Relaxed structures: In2Ga2AlP5

Films of In2Ga2AlP5 with (11-20) faces were cut to different thicknesses. Each has the bulk's composition, and bare surfaces. Indices refer to the conventional cell of the ordered crystal (R3m). The in-plane lattice was held at the bulk's, and all atoms relaxed.

In2Ga2AlP5 (R3m), relaxed in r2SCAN (VASP):
{"group": "R3m", "cell": {"a": 3.982, "c": 48.999}, "sites": [["Al", "3a", 0, 0, 0], ["Ga", "3a", 0, 0, 0.3966], ["Ga", "3a", 0, 0, 0.6031], ["In", "3a", 0, 0, 0.2022], ["In", "3a", 0, 0, 0.7973], ["P", "3a", 0, 0, 0.1505], ["P", "3a", 0, 0, 0.3482], ["P", "3a", 0, 0, 0.5552], ["P", "3a", 0, 0, 0.7452], ["P", "3a", 0, 0, 0.9517]]}

In2Ga2AlP5 (R3m), relaxed in PBEsol (VASP):
{"group": "R3m", "cell": {"a": 3.972, "c": 48.842}, "sites": [["Al", "3a", 0, 0, 0], ["Ga", "3a", 0, 0, 0.3968], ["Ga", "3a", 0, 0, 0.6031], ["In", "3a", 0, 0, 0.2021], ["In", "3a", 0, 0, 0.7973], ["P", "3a", 0, 0, 0.1504], ["P", "3a", 0, 0, 0.3483], ["P", "3a", 0, 0, 0.5551], ["P", "3a", 0, 0, 0.7453], ["P", "3a", 0, 0, 0.9515]]}

The (11-20) surface of In2Ga2AlP5 (R3m), 4.0 Å film, relaxed in r2SCAN (VASP):
20
Lattice="16.4953 0.0034 0 -0.963 6.8305 0 0 0 14.9864" pbc="T T F"
P 7.003 4.221 6.121
P 10.976 0.353 6.156
P 3.887 1.396 6.403
P 13.727 3.015 6.446
P 0.093 5.624 6.434
Ga 12.997 0.919 7.139
In 9.201 4.996 7.092
In 6.156 2.124 7.223
Al 15.811 3.609 7.27
Ga 2.176 6.2 7.257
Al 16.292 0.194 7.722
Ga 2.657 2.784 7.729
In 5.675 5.539 7.757
In 9.683 1.581 7.892
Ga 12.514 4.335 7.852
P 13.245 6.43 8.545
P 0.576 2.209 8.557
P 3.407 4.811 8.581
P 10.493 3.768 8.831
P 7.483 0.806 8.859

The (11-20) surface of In2Ga2AlP5 (R3m), 4.0 Å film, relaxed in PBEsol (VASP):
20
Lattice="16.4425 0.0022 0 -0.9604 6.8119 0 0 0 14.9864" pbc="T T F"
P 10.949 0.335 6.15
P 6.979 4.215 6.122
P 3.87 1.406 6.385
P 13.69 2.98 6.417
P 0.098 5.613 6.395
In 9.166 4.982 7.119
Ga 12.96 0.896 7.16
In 6.125 2.131 7.238
Al 15.761 3.605 7.281
Ga 2.162 6.198 7.263
Al 16.241 0.199 7.708
Ga 2.643 2.792 7.723
In 5.645 5.537 7.747
Ga 12.48 4.302 7.828
In 9.646 1.577 7.866
P 0.578 2.207 8.593
P 3.391 4.812 8.6
P 13.21 6.386 8.571
P 10.468 3.741 8.836
P 7.459 0.809 8.862

The (11-20) surface of In2Ga2AlP5 (R3m), 6.0 Å film, relaxed in r2SCAN (VASP):
30
Lattice="16.4953 0.0034 0 -0.963 6.8305 0 0 0 16.9712" pbc="T T F"
P 6.785 4.471 6.139
P 10.915 0.453 6.16
P 3.66 1.605 6.377
P 13.648 3.092 6.391
P -0.059 5.766 6.413
In 6.101 2.138 6.732
In 9.201 4.945 6.683
Ga 13.071 0.885 6.876
Al 15.844 3.58 6.935
Ga 2.143 6.247 6.936
P 7.469 0.89 8.486
In 10.023 1.225 8.486
P 0.533 2.234 8.485
Ga 2.912 2.527 8.484
P 10.502 3.712 8.487
Ga 12.864 4.007 8.487
P 3.364 4.91 8.485
In 5.94 5.243 8.485
P 13.259 6.394 8.487
Al -0.867 6.682 8.486
Al 15.846 3.578 10.037
Ga 2.143 6.247 10.034
Ga 13.07 0.886 10.097
In 6.099 2.138 10.239
In 9.2 4.945 10.29
P 3.658 1.606 10.592
P 13.65 3.092 10.582
P -0.058 5.765 10.558
P 10.915 0.454 10.812
P 6.784 4.471 10.832

The (11-20) surface of In2Ga2AlP5 (R3m), 6.0 Å film, relaxed in PBEsol (VASP):
30
Lattice="16.4425 0.0022 0 -0.9604 6.8119 0 0 0 16.9712" pbc="T T F"
P 6.756 4.467 6.138
P 10.871 0.459 6.158
P 3.645 1.602 6.37
P 13.585 3.092 6.379
P -0.06 5.76 6.391
In 9.163 4.938 6.707
In 6.078 2.139 6.755
Ga 13.024 0.886 6.896
Al 15.786 3.573 6.952
Ga 2.14 6.224 6.951
P 7.454 0.88 8.485
In 10.002 1.211 8.486
P 0.543 2.217 8.485
Ga 2.919 2.503 8.484
P 10.472 3.696 8.487
Ga 12.833 3.986 8.487
P 3.364 4.883 8.485
In 5.931 5.216 8.486
P 13.223 6.369 8.487
Al -0.844 6.647 8.485
Al 15.788 3.572 10.02
Ga 2.14 6.225 10.018
Ga 13.024 0.887 10.078
In 6.078 2.139 10.216
In 9.163 4.938 10.266
P 3.644 1.602 10.599
P 13.587 3.092 10.594
P -0.059 5.759 10.579
P 10.871 0.46 10.815
P 6.755 4.468 10.833

The (11-20) surface of In2Ga2AlP5 (R3m), 7.9 Å film, relaxed in r2SCAN (VASP):
40
Lattice="16.4953 0.0034 0 -0.963 6.8305 0 0 0 18.9561" pbc="T T F"
P 6.787 4.463 6.04
P 10.94 0.454 6.081
P 3.622 1.609 6.409
P 13.658 3.095 6.433
P -0.057 5.758 6.44
In 9.164 4.997 6.731
In 6.041 2.198 6.816
Ga 13.036 0.91 6.967
Al 15.818 3.612 7.081
Ga 2.106 6.274 7.067
In 9.926 1.303 8.275
In 5.877 5.318 8.277
Ga 2.871 2.585 8.433
Ga 12.791 4.07 8.41
Al -0.916 6.737 8.405
P 7.406 0.938 8.5
P 10.45 3.759 8.503
P 3.339 4.948 8.534
P 13.22 6.437 8.534
P 0.506 2.265 8.57
P 3.821 1.532 10.422
P 13.702 3.022 10.422
P 0.025 5.68 10.385
P 10.932 0.343 10.453
Ga 13.273 0.655 10.546
Al -0.434 3.321 10.55
P 6.924 4.354 10.456
Ga 2.389 6.001 10.523
In 6.36 1.903 10.679
In 9.445 4.718 10.682
Al 16.299 0.197 11.874
Ga 2.588 2.859 11.889
Ga 12.555 4.325 11.99
In 5.56 5.613 12.141
In 9.649 1.579 12.228
P 0.424 2.343 12.515
P 3.141 5.025 12.547
P 13.176 6.51 12.524
P 7.271 1.047 12.917
P 10.459 3.869 12.876

The (11-20) surface of In2Ga2AlP5 (R3m), 7.9 Å film, relaxed in PBEsol (VASP):
40
Lattice="16.4425 0.0022 0 -0.9604 6.8119 0 0 0 18.9561" pbc="T T F"
P 6.765 4.453 6.04
P 10.898 0.454 6.077
P 3.608 1.611 6.408
P 13.599 3.088 6.426
P -0.056 5.749 6.415
In 9.127 4.99 6.765
In 6.018 2.202 6.852
Ga 12.985 0.907 6.993
Al 15.757 3.612 7.117
Ga 2.099 6.262 7.09
In 9.898 1.295 8.271
In 5.866 5.3 8.276
Ga 2.872 2.575 8.44
Ga 12.753 4.05 8.415
Al -0.905 6.709 8.399
P 7.388 0.932 8.514
P 10.416 3.745 8.517
P 3.338 4.93 8.542
P 13.178 6.41 8.544
P 0.515 2.25 8.586
P 10.896 0.339 10.439
P 3.818 1.523 10.414
P 13.658 3.004 10.413
P 6.907 4.338 10.442
P 0.035 5.656 10.37
Ga 13.233 0.643 10.543
Ga 2.392 5.981 10.516
Al -0.424 3.303 10.558
In 6.345 1.894 10.679
In 9.417 4.702 10.685
Al 16.238 0.206 11.839
Ga 2.579 2.855 11.866
Ga 12.504 4.313 11.964
In 5.537 5.608 12.103
In 9.605 1.586 12.19
P 0.424 2.343 12.542
P 3.128 5.016 12.548
P 13.119 6.493 12.532
P 7.244 1.047 12.915
P 10.417 3.86 12.879
